Trigonal Sn3Si2Ge5 from first principles

The starting structure is that of Ge (Fd-3m), with 3/10 of the Ge replaced by Sn and 1/5 of the Ge replaced by Si in one ordered arrangement.

Structure relaxed by PBEsol in the program VASP. Relaxed separately: the machine-learned potential PET-MAD-S 1.6 and LAK (VASP).

Computing times, on virtual CPUs of a shared server
Method | k-points | One run
PBEsol (VASP) | 9×9×9 | 2.4 min on 6 CPUs
LAK (VASP) | 9×9×9 | 3.7 min on 8 CPUs
PET-MAD-S 1.6 | n/a | under 1 s on 1 CPU
One run is the wall time to compute the 10-atom cell from scratch, at fixed geometry with those k-points, plus any analysis of its bands, orbitals and charges, which differs between methods.

The density of states is a broadened average over interpolated bands, and can be 20% or more from the value at the Fermi level itself.

Formation energy (eV/atom): PBEsol gives 0.075, PET-MAD-S 1.6 gives 0.083, LAK gives 0.099
Bulk modulus (GPa): PET-MAD-S 1.6 gives 57
Density of states within 0.4 eV of E_F (states/eV per atom): PBEsol gives 0.07, LAK gives 0.03

At 0 K, PET-MAD-S 1.6 finds no imaginary vibration in a supercell of 40 atoms. In PBEsol it is unstable against its elements.

The crystal is trigonal, R3m (No. 160, hexagonal axes), with a = 4.171 Å, c = 51.016 Å. Its sites are Si 3a (0, 0, 0.0018), 3a (0, 0, 0.2445); Ge 3a (0, 0, 0.1975), 3a (0, 0, 0.8492), 3a (0, 0, 0.8009), 3a (0, 0, 0.4528), 3a (0, 0, 0.4047); Sn 3a (0, 0, 0.6508), 3a (0, 0, 0.5954), 3a (0, 0, 0.0525).